Relaxed structures: PtNi3

A uniaxial stress strained PtNi3 along [110]. Positive strain is tensile. The atoms and the rest of the lattice relaxed, so that the only stress is the imposed one.

PtNi3 (Pm-3m), spin-polarized, relaxed in optPBE-vdW (VASP):
{"group": "Pm-3m", "cell": {"a": 3.669}, "sites": [["Ni", "3c", 0, 0.5, 0.5], ["Pt", "1a", 0, 0, 0]]}

PtNi3 (Pm-3m), -1.5% uniaxial strain along [110], spin-polarized, relaxed in PBEsol (Quantum ESPRESSO):
{"group": "Cmmm", "cell": {"a": 5.013, "b": 5.09, "c": 3.63}, "sites": [["Ni", "2b", 0, 0.5, 0], ["Ni", "4f", 0.25, 0.25, 0.5], ["Pt", "2a", 0, 0, 0]]}

PtNi3 (Pm-3m), -1.5% uniaxial strain along [110], spin-polarized, relaxed in optPBE-vdW (VASP):
{"group": "Cmmm", "cell": {"a": 5.111, "b": 5.191, "c": 3.7}, "sites": [["Ni", "2b", 0, 0.5, 0], ["Ni", "4f", 0.25, 0.25, 0.5], ["Pt", "2a", 0, 0, 0]]}

PtNi3 (Pm-3m), -1.5% uniaxial strain along [110], spin-polarized, relaxed in r2SCAN (VASP):
{"group": "Cmmm", "cell": {"a": 5.048, "b": 5.14, "c": 3.65}, "sites": [["Ni", "2b", 0, 0.5, 0], ["Ni", "4f", 0.25, 0.25, 0.5], ["Pt", "2a", 0, 0, 0]]}

PtNi3 (Pm-3m), +1.5% uniaxial strain along [110], spin-polarized, relaxed in PBEsol (Quantum ESPRESSO):
{"group": "Cmmm", "cell": {"a": 5.088, "b": 5.166, "c": 3.568}, "sites": [["Ni", "2b", 0, 0.5, 0], ["Ni", "4f", 0.25, 0.25, 0.5], ["Pt", "2a", 0, 0, 0]]}

PtNi3 (Pm-3m), +1.5% uniaxial strain along [110], spin-polarized, relaxed in optPBE-vdW (VASP):
{"group": "Cmmm", "cell": {"a": 5.186, "b": 5.267, "c": 3.638}, "sites": [["Ni", "2b", 0, 0.5, 0], ["Ni", "4f", 0.25, 0.25, 0.5], ["Pt", "2a", 0, 0, 0]]}

PtNi3 (Pm-3m), +1.5% uniaxial strain along [110], spin-polarized, relaxed in r2SCAN (VASP):
{"group": "Cmmm", "cell": {"a": 5.111, "b": 5.202, "c": 3.602}, "sites": [["Ni", "2b", 0, 0.5, 0], ["Ni", "4f", 0.25, 0.25, 0.5], ["Pt", "2a", 0, 0, 0]]}

PtNi3 (Pm-3m), +3% uniaxial strain along [110], spin-polarized, relaxed in PBEsol (Quantum ESPRESSO):
{"group": "Cmmm", "cell": {"a": 5.086, "b": 5.242, "c": 3.537}, "sites": [["Ni", "2b", 0, 0.5, 0], ["Ni", "4f", 0.25, 0.25, 0.5], ["Pt", "2a", 0, 0, 0]]}

PtNi3 (Pm-3m), +3% uniaxial strain along [110], spin-polarized, relaxed in optPBE-vdW (VASP):
{"group": "Cmmm", "cell": {"a": 5.182, "b": 5.345, "c": 3.606}, "sites": [["Ni", "2b", 0, 0.5, 0], ["Ni", "4f", 0.25, 0.25, 0.5], ["Pt", "2a", 0, 0, 0]]}

PtNi3 (Pm-3m), +3% uniaxial strain along [110], spin-polarized, relaxed in r2SCAN (VASP):
{"group": "Cmmm", "cell": {"a": 5.105, "b": 5.279, "c": 3.573}, "sites": [["Ni", "2b", 0, 0.5, 0], ["Ni", "4f", 0.25, 0.25, 0.5], ["Pt", "2a", 0, 0, 0]]}

PtNi3 (Pm-3m), +3% uniaxial strain along [110], other dimensions held, spin-polarized, relaxed in PBEsol (Quantum ESPRESSO):
{"group": "Cmmm", "cell": {"a": 5.09, "b": 5.242, "c": 3.599}, "sites": [["Ni", "2b", 0, 0.5, 0], ["Ni", "4f", 0.25, 0.25, 0.5], ["Pt", "2a", 0, 0, 0]]}

PtNi3 (Pm-3m), +3% uniaxial strain along [110], other dimensions held, spin-polarized, relaxed in optPBE-vdW (VASP):
{"group": "Cmmm", "cell": {"a": 5.189, "b": 5.345, "c": 3.669}, "sites": [["Ni", "2b", 0, 0.5, 0], ["Ni", "4f", 0.25, 0.25, 0.5], ["Pt", "2a", 0, 0, 0]]}

PtNi3 (Pm-3m), +3% uniaxial strain along [110], other dimensions held, spin-polarized, relaxed in r2SCAN (VASP):
{"group": "Cmmm", "cell": {"a": 5.125, "b": 5.279, "c": 3.624}, "sites": [["Ni", "2b", 0, 0.5, 0], ["Ni", "4f", 0.25, 0.25, 0.5], ["Pt", "2a", 0, 0, 0]]}
